Relaxed structures: SrGe

In SrGe, a fraction x of the Sr atoms was replaced by Ca. Every composition used one cell of 8 atoms with 4 of these sites, and the atoms and the lattice relaxed.

SrGe (P21/m), relaxed in r2SCAN (our DFT code):
{"group": "P2_1/m", "cell": {"a": 4.83, "b": 4.185, "c": 6.186, "beta": 112.97}, "sites": [["Ge", "2e", 0.4297, 0.25, 0.8593], ["Sr", "2e", 0.1365, 0.25, 0.273]]}

SrGe (P21/m), relaxed in PBEsol (our DFT code):
{"group": "P2_1/m", "cell": {"a": 4.765, "b": 4.132, "c": 6.15, "beta": 112.79}, "sites": [["Ge", "2e", 0.4293, 0.75, 0.8588], ["Sr", "2e", 0.1379, 0.75, 0.2756]]}

SrGe (P21/m), relaxed in LDA (VASP):
{"group": "P2_1/m", "cell": {"a": 4.718, "b": 4.099, "c": 6.082, "beta": 112.82}, "sites": [["Ge", "2e", 0.4286, 0.75, 0.8575], ["Sr", "2e", 0.1381, 0.75, 0.2761]]}

SrGe (P21/m), relaxed in SOGGA (VASP):
{"group": "P2_1/m", "cell": {"a": 4.754, "b": 4.115, "c": 6.146, "beta": 112.75}, "sites": [["Ge", "2e", 0.4298, 0.75, 0.8597], ["Sr", "2e", 0.1383, 0.75, 0.2766]]}

SrGe (P21/m), relaxed in HSE06 (our DFT code):
{"group": "P2_1/m", "cell": {"a": 4.856, "b": 4.18, "c": 6.189, "beta": 113.09}, "sites": [["Ge", "2e", 0.4301, 0.25, 0.8595], ["Sr", "2e", 0.1362, 0.25, 0.2725]]}

SrGe (started in P21/m), relaxed in optB88-vdW (CP2K):
{"group": "Cmcm", "cell": {"a": 4.866, "b": 11.569, "c": 4.243}, "sites": [["Ge", "4c", 0, 0.427, 0.25], ["Sr", "4c", 0, 0.1376, 0.25]]}

Sr3CaGe4 (Cm), relaxed in PBEsol (our DFT code):
{"group": "Cm", "cell": {"a": 9.387, "b": 8.185, "c": 6.088, "beta": 112.66}, "sites": [["Ca", "2a", 0.3091, 0.5, 0.7371], ["Ge", "2a", 0.1571, 0, 0.135], ["Ge", "2a", 0.1628, 0.5, 0.145], ["Ge", "4b", 0.0885, 0.2511, 0.8537], ["Sr", "2a", 0.3049, 0, 0.7191], ["Sr", "4b", 0.4445, 0.2497, 0.2782]]}

SrCaGe2 (Amm2), relaxed in r2SCAN (our DFT code):
{"group": "Amm2", "cell": {"a": 4.095, "b": 4.681, "c": 11.182}, "sites": [["Ca", "2a", 0, 0, 0.1325], ["Ge", "2a", 0, 0, 0.4311], ["Ge", "2b", 0.5, 0, 0.5757], ["Sr", "2b", 0.5, 0, 0.8608]]}

SrCaGe2 (started in Amm2), relaxed in PBEsol (our DFT code):
{"group": "Pm", "cell": {"a": 4.62, "b": 4.053, "c": 6.022, "beta": 112.54}, "sites": [["Ca", "1b", 0.1339, 0.5, 0.268], ["Ge", "1a", 0.5755, 0, 0.1516], ["Ge", "1b", 0.4307, 0.5, 0.8608], ["Sr", "1a", 0.8599, 0, 0.7196]]}

SrCaGe2 (started in Amm2), relaxed in LDA (VASP):
{"group": "Pm", "cell": {"a": 4.568, "b": 4.02, "c": 5.953, "beta": 112.54}, "sites": [["Ca", "1b", 0.134, 0.5, 0.2682], ["Ge", "1a", 0.5763, 0, 0.1531], ["Ge", "1b", 0.4299, 0.5, 0.8592], ["Sr", "1a", 0.8598, 0, 0.7195]]}

SrCaGe2 (started in Amm2), relaxed in SOGGA (VASP):
{"group": "Pm", "cell": {"a": 4.612, "b": 4.039, "c": 6.016, "beta": 112.53}, "sites": [["Ca", "1b", 0.1346, 0.5, 0.2693], ["Ge", "1a", 0.5752, 0, 0.1505], ["Ge", "1b", 0.4308, 0.5, 0.8613], ["Sr", "1a", 0.8595, 0, 0.7189]]}

SrCaGe2 (Amm2), relaxed in HSE06 (our DFT code):
{"group": "Amm2", "cell": {"a": 4.095, "b": 4.695, "c": 11.229}, "sites": [["Ca", "2b", 0.5, 0, 0.1334], ["Ge", "2a", 0, 0, 0.5751], ["Ge", "2b", 0.5, 0, 0.4312], ["Sr", "2a", 0, 0, 0.8604]]}

SrCaGe2 (started in Amm2), relaxed in optB88-vdW (CP2K):
{"group": "Pm", "cell": {"a": 4.716, "b": 4.152, "c": 6.131, "beta": 112.61}, "sites": [["Ca", "1b", 0.1335, 0.5, 0.2672], ["Ge", "1a", 0.578, 0, 0.1563], ["Ge", "1b", 0.4284, 0.5, 0.8563], ["Sr", "1a", 0.8602, 0, 0.7201]]}

SrCa3Ge4 (Cm), relaxed in PBEsol (our DFT code):
{"group": "Cm", "cell": {"a": 9.119, "b": 8.028, "c": 5.925, "beta": 112.62}, "sites": [["Ca", "2a", 0.1923, 0, 0.2698], ["Ca", "4b", 0.0572, 0.2501, 0.7282], ["Ge", "2a", 0.3346, 0, 0.8411], ["Ge", "2a", 0.3404, 0.5, 0.8558], ["Ge", "4b", 0.411, 0.2481, 0.1458], ["Sr", "2a", 0.1963, 0.5, 0.2854]]}

CaGe (started in Cmcm), relaxed in SOGGA (VASP):
{"group": "P2_1/m", "cell": {"a": 4.484, "b": 3.956, "c": 5.829, "beta": 112.59}, "sites": [["Ca", "2e", 0.1377, 0.75, 0.276], ["Ge", "2e", 0.4249, 0.75, 0.8486]]}

CaGe (started in Cmcm), relaxed in optB88-vdW (CP2K):
{"group": "P2_1/m", "cell": {"a": 4.578, "b": 4.057, "c": 5.919, "beta": 112.74}, "sites": [["Ca", "2e", 0.1367, 0.75, 0.2738], ["Ge", "2e", 0.4218, 0.75, 0.8429]]}
